Relaxed structures: SnGe2Si3N8

One point defect at a time was put into SnGe2Si3N8: N vacancy (next to 2 Ge and 2 Si); N vacancy (next to 1 Ge and 3 Si); Si vacancy (4-fold site). The perfect cell has 28 atoms. Its lattice was held, and the atoms relaxed.

A neutral N vacancy (next to 2 Ge and 2 Si) in SnGe2Si3N8 (Imm2), 28-atom cell, spin-polarized, relaxed in r2SCAN:
27
Lattice="-5.7301 0 0 0 -5.7734 0 0 0 8.1368" pbc="T T T"
Si -2.873 -2.887 0.034
N -1.276 0 0.813
N -4.444 0 0.909
Ge -0.015 -4.327 1.014
Ge -0.015 -1.447 1.014
N -4.34 -2.887 1.09
N -1.417 -2.887 1.061
Sn -2.833 0 2.053
N -0.065 -4.198 2.99
N -0.065 -1.575 2.99
N -2.894 -4.11 3.13
Si -4.312 -2.887 3.053
Si -1.475 -2.887 3.07
N -2.894 -1.663 3.13
Si -5.722 0 4.029
N -4.179 -2.887 4.895
N -1.624 -2.887 4.931
Ge -2.878 -4.365 5.086
Ge -2.878 -1.409 5.086
N -1.423 0 5.163
Sn -0.017 -2.887 6.089
Si -1.345 0 7.101
N -5.662 -4.562 7.175
N -2.849 -4.435 7.15
N -2.849 -1.339 7.15
N -5.662 -1.211 7.175
Si -4.22 0 7.287

A neutral N vacancy (next to 2 Ge and 2 Si) in SnGe2Si3N8 (Imm2), 28-atom cell, spin-polarized, relaxed in PBEsol:
27
Lattice="-5.7371 0 0 0 -5.7796 0 0 0 8.1499" pbc="T T T"
Si -2.877 -2.89 0.032
N -1.282 0 0.813
N -4.45 0 0.91
Ge -0.015 -4.331 1.017
Ge -0.015 -1.449 1.017
N -4.344 -2.89 1.093
N -1.419 -2.89 1.07
Sn -2.838 0 2.057
N -0.06 -4.202 3.004
N -0.06 -1.578 3.004
N -2.897 -4.112 3.133
Si -4.322 -2.89 3.054
Si -1.473 -2.89 3.073
N -2.897 -1.668 3.133
Si -5.716 0 4.04
N -4.186 -2.89 4.901
N -1.624 -2.89 4.936
Ge -2.881 -4.366 5.091
Ge -2.881 -1.414 5.091
N -1.422 0 5.171
Sn -0.018 -2.89 6.1
Si -1.356 0 7.109
N -5.671 -4.569 7.184
N -2.854 -4.443 7.161
N -2.854 -1.337 7.161
N -5.671 -1.21 7.184
Si -4.228 0 7.295

A neutral N vacancy (next to 1 Ge and 3 Si) in SnGe2Si3N8 (Imm2), 28-atom cell, relaxed in r2SCAN:
27
Lattice="-5.7301 0 0 0 -5.7734 0 0 0 8.1368" pbc="T T T"
Si -2.865 -2.821 0.06
N -4.429 -5.725 0.788
N -1.301 -5.725 0.788
Ge 0 -4.303 0.991
Ge 0 -1.408 1.063
N -4.346 -2.832 1.16
N -1.384 -2.832 1.16
Sn -2.865 -5.757 2.013
N 0 -4.242 3.047
N 0 -1.512 3.05
Si -4.269 -2.899 3.073
Si -1.461 -2.899 3.073
N -2.865 -1.65 3.13
N -2.865 -4.134 3.171
Si 0 -0.014 4.076
N -4.145 -2.883 4.915
N -1.585 -2.883 4.915
Ge -2.865 -1.44 5.052
Ge -2.865 -4.337 5.17
N -4.311 -0.051 5.165
N -1.419 -0.051 5.165
Sn 0 -2.928 6.075
N -2.865 -1.22 7.1
Si -4.376 -0.103 7.069
Si -1.354 -0.103 7.069
N 0 -4.575 7.17
N 0 -1.303 7.222

A neutral N vacancy (next to 1 Ge and 3 Si) in SnGe2Si3N8 (Imm2), 28-atom cell, relaxed in PBEsol:
27
Lattice="-5.7371 0 0 0 -5.7796 0 0 0 8.1499" pbc="T T T"
Si -2.869 -2.834 0.053
N -4.433 -5.73 0.788
N -1.304 -5.73 0.788
Ge 0 -4.305 0.993
Ge 0 -1.411 1.064
N -4.348 -2.838 1.161
N -1.389 -2.838 1.161
Sn -2.869 -5.765 2.016
N 0 -4.245 3.055
Si -4.279 -2.901 3.075
Si -1.458 -2.901 3.075
N -2.869 -1.653 3.133
N 0 -1.518 3.055
N -2.869 -4.138 3.176
Si 0 -0.014 4.084
N -4.152 -2.883 4.921
N -1.585 -2.883 4.921
Ge -2.869 -1.439 5.063
Ge -2.869 -4.34 5.173
N -4.317 -0.049 5.18
N -1.42 -0.049 5.18
Sn 0 -2.929 6.084
N -2.869 -1.227 7.115
Si -4.378 -0.102 7.083
Si -1.359 -0.102 7.083
N 0 -4.581 7.182
N 0 -1.305 7.236

A neutral Si vacancy (4-fold site) in SnGe2Si3N8 (Imm2), 28-atom cell, relaxed in r2SCAN (doubtful: the cell, or its vacuum, may be too small for this result):
27
Lattice="-5.7301 0 0 0 -5.7734 0 0 0 8.1368" pbc="T T T"
Si -2.865 -2.887 0.009
N -4.479 0 0.891
N -1.251 0 0.891
Ge 0 -4.274 0.956
N -4.277 -2.887 1.021
N -1.453 -2.887 1.021
Ge 0 -1.499 0.956
Sn -2.865 0 2.036
N 0 -3.765 2.868
N 0 -2.008 2.868
Si -4.17 -2.887 3.017
Si -1.56 -2.887 3.017
N -2.865 -4.134 3.136
N -2.865 -1.639 3.136
N -4.146 -2.887 4.893
N -1.584 -2.887 4.893
Ge -2.865 -4.257 5.143
Ge -2.865 -1.516 5.143
N -3.978 0 5.37
N -1.752 0 5.37
Sn 0 -2.887 6.053
N 0 -4.562 7.151
N -2.865 -4.382 7.199
N -2.865 -1.391 7.199
N 0 -1.211 7.151
Si -4.269 0 7.182
Si -1.461 0 7.182

A neutral Si vacancy (4-fold site) in SnGe2Si3N8 (Imm2), 28-atom cell, relaxed in PBEsol (doubtful: the cell, or its vacuum, may be too small for this result):
27
Lattice="-5.7371 0 0 0 -5.7796 0 0 0 8.1499" pbc="T T T"
Si -2.869 -2.89 0.005
N -4.487 0 0.888
N -1.25 0 0.888
Ge 0 -4.277 0.958
N -4.276 -2.89 1.033
N -1.462 -2.89 1.033
Ge 0 -1.503 0.958
Sn -2.869 0 2.027
N 0 -3.75 2.872
N 0 -2.029 2.872
Si -4.166 -2.89 3.025
Si -1.571 -2.89 3.025
N -2.869 -4.147 3.141
N -2.869 -1.633 3.141
N -4.145 -2.89 4.897
N -1.592 -2.89 4.897
Ge -2.869 -4.284 5.154
Ge -2.869 -1.496 5.154
N -4.028 0 5.38
N -1.709 0 5.38
Sn 0 -2.89 6.053
N 0 -4.559 7.171
N -2.869 -4.392 7.213
N -2.869 -1.387 7.213
N 0 -1.22 7.171
Si -4.278 0 7.186
Si -1.46 0 7.186
